Computed properties of Pb2NI (Pma2)

This crystal was modelled from Pb2NCl (Pma2; itself made from PbO by substitution) by replacing Cl by I.

rVV10: plane-wave DFT (Quantum ESPRESSO), gave the structure
HSE06: hybrid DFT (our DFT code), at the rVV10 geometry
r2SCAN+rVV10: meta-GGA DFT (VASP), at the rVV10 geometry

Computing times, on virtual CPUs of a shared Intel Xeon (Granite Rapids) server
Method | k-points | One run
rVV10 (Quantum ESPRESSO) | 5×4×4 | 2.3 min on 6 CPUs
r2SCAN+rVV10 (VASP) | 5×4×4 | not given
HSE06 (our DFT code) | 3×2×2 | not given
One run is the wall time to compute the 8-atom cell from scratch, at fixed geometry with those k-points, plus any analysis of its bands, orbitals and charges, which differs between methods.

An atom moved by 1.2 Å as the cell relaxed, so its bonds may not be those that it was built with. A machine-learned potential finds that this structure, once disturbed, distorts and gains at least 227 meV per atom. The HSE06 k-mesh misses a band edge, which was reached by a step of 0.29 eV along the rVV10 bands. Spin-orbit coupling is left out of the properties listed below, though the crystal holds I and Pb. The formation energy's elemental references include the I2 molecule. In r2SCAN+rVV10, the conduction edge lies off the points of symmetry and was only roughly located, which at times puts the electron mass 10% or more off. The geometry comes from the rVV10 functional, which tends to make lattice constants too large, by up to about 3%.

Property | Method and value
Band gap (eV) | rVV10 gives 0.25, HSE06 gives 0.84, r2SCAN+rVV10 gives 0.45
Formation energy (eV/atom) | rVV10 gives 0.153
Volume per atom (Å³) | rVV10 gives 34.84
Harmonic-mean electron mass (m_e) | r2SCAN+rVV10 gives 0.308

At 0 K, rVV10 in our DFT code finds it unstable, with imaginary vibration at the zone centre (down to 190i cm⁻¹). In rVV10 it is unstable against its elements.

data_Pb2NI
_symmetry_space_group_name_H-M 'Pma2'
_symmetry_Int_Tables_number 28
_cell_length_a 5.483
_cell_length_b 7.231
_cell_length_c 7.029
_cell_angle_alpha 90
_cell_angle_beta 90
_cell_angle_gamma 90
loop_
_atom_site_label
_atom_site_fract_x
_atom_site_fract_y
_atom_site_fract_z
N1 0.25 0.3581 0.8263
I1 0.25 0.7034 0.3158
Pb1 0.25 0.6654 0.7816
Pb2 0.25 0.1895 0.0763